Relaxed structures: PdCu4

In PdCu4, every Pd atom was replaced by Ni, Pt or Au. Each began in the structure of PdCu4, and the atoms and the lattice relaxed within its symmetry.

PdCu4 (I4/m), relaxed in AM05 (VASP):
{"group": "I4/m", "cell": {"a": 5.734, "c": 3.658}, "sites": [["Cu", "8h", 0.096, 0.6966, 0.5], ["Pd", "2a", 0, 0, 0]]}

PdCu4 (I4/m), relaxed in r2SCAN+rVV10 (our DFT code):
{"group": "I4/m", "cell": {"a": 5.739, "c": 3.658}, "sites": [["Cu", "8h", 0.0955, 0.696, 0.5], ["Pd", "2a", 0, 0, 0]]}

PdCu4 (I4/m), relaxed in MS-B86bl (VASP):
{"group": "I4/m", "cell": {"a": 5.778, "c": 3.641}, "sites": [["Cu", "8h", 0.097, 0.6955, 0.5], ["Pd", "2a", 0, 0, 0]]}

PdCu4 (I4/m), relaxed in LDA (SIESTA):
{"group": "I4/m", "cell": {"a": 5.648, "c": 3.618}, "sites": [["Cu", "8h", 0.0956, 0.6964, 0.5], ["Pd", "2a", 0, 0, 0]]}

NiCu4 (I4/m), relaxed in MS-B86bl (VASP):
{"group": "I4/m", "cell": {"a": 5.622, "c": 3.544}, "sites": [["Cu", "8h", 0.1006, 0.7017, 0.5], ["Ni", "2a", 0, 0, 0]]}

NiCu4 (I4/m), relaxed in HSE06 (our DFT code):
{"group": "I4/m", "cell": {"a": 5.665, "c": 3.612}, "sites": [["Cu", "8h", 0.1009, 0.7018, 0.5], ["Ni", "2a", 0, 0, 0]]}

PtCu4 (I4/m), relaxed in MS-B86bl (VASP):
{"group": "I4/m", "cell": {"a": 5.76, "c": 3.684}, "sites": [["Cu", "8h", 0.0971, 0.6964, 0.5], ["Pt", "2a", 0, 0, 0]]}

PtCu4 (I4/m), relaxed in HSE06 (our DFT code):
{"group": "I4/m", "cell": {"a": 5.806, "c": 3.767}, "sites": [["Cu", "8h", 0.0966, 0.6984, 0.5], ["Pt", "2a", 0, 0, 0]]}

PtCu4 (I4/m), relaxed in LDA (SIESTA):
{"group": "I4/m", "cell": {"a": 5.658, "c": 3.669}, "sites": [["Cu", "8h", 0.0948, 0.6965, 0.5], ["Pt", "2a", 0, 0, 0]]}

AuCu4 (I4/m), relaxed in r2SCAN+rVV10 (our DFT code):
{"group": "I4/m", "cell": {"a": 5.843, "c": 3.681}, "sites": [["Au", "2a", 0, 0, 0], ["Cu", "8h", 0.095, 0.6931, 0.5]]}

AuCu4 (I4/m), relaxed in MS-B86bl (VASP):
{"group": "I4/m", "cell": {"a": 5.835, "c": 3.709}, "sites": [["Au", "2a", 0, 0, 0], ["Cu", "8h", 0.0959, 0.6941, 0.5]]}

AuCu4 (I4/m), relaxed in LDA (SIESTA):
{"group": "I4/m", "cell": {"a": 5.752, "c": 3.664}, "sites": [["Au", "2a", 0, 0, 0], ["Cu", "8h", 0.0932, 0.6934, 0.5]]}

NiCu4 (I4/m), held on the lattice of PdCu4, relaxed in r2SCAN (our DFT code):
{"group": "I4/m", "cell": {"a": 5.763, "c": 3.674}, "sites": [["Cu", "8h", 0.1011, 0.7019, 0.5], ["Ni", "2a", 0, 0, 0]]}

NiCu4 (I4/m), held on the lattice of PdCu4, relaxed in PBEsol (our DFT code):
{"group": "I4/m", "cell": {"a": 5.737, "c": 3.656}, "sites": [["Cu", "8h", 0.1011, 0.7018, 0.5], ["Ni", "2a", 0, 0, 0]]}

NiCu4 (I4/m), held on the lattice of PdCu4, relaxed in r2SCAN+rVV10 (our DFT code):
{"group": "I4/m", "cell": {"a": 5.739, "c": 3.658}, "sites": [["Cu", "8h", 0.1011, 0.7018, 0.5], ["Ni", "2a", 0, 0, 0]]}

NiCu4 (I4/m), held on the lattice of PdCu4, relaxed in MS-B86bl (VASP):
{"group": "I4/m", "cell": {"a": 5.778, "c": 3.639}, "sites": [["Cu", "8h", 0.1025, 0.7016, 0.5], ["Ni", "2a", 0, 0, 0]]}

NiCu4 (I4/m), held on the lattice of PdCu4, relaxed in HSE06 (our DFT code):
{"group": "I4/m", "cell": {"a": 5.827, "c": 3.724}, "sites": [["Cu", "8h", 0.1014, 0.7027, 0.5], ["Ni", "2a", 0, 0, 0]]}

NiCu4 (I4/m), held on the lattice of PdCu4, relaxed in LDA (SIESTA):
{"group": "I4/m", "cell": {"a": 5.648, "c": 3.618}, "sites": [["Cu", "8h", 0.101, 0.7017, 0.5], ["Ni", "2a", 0, 0, 0]]}
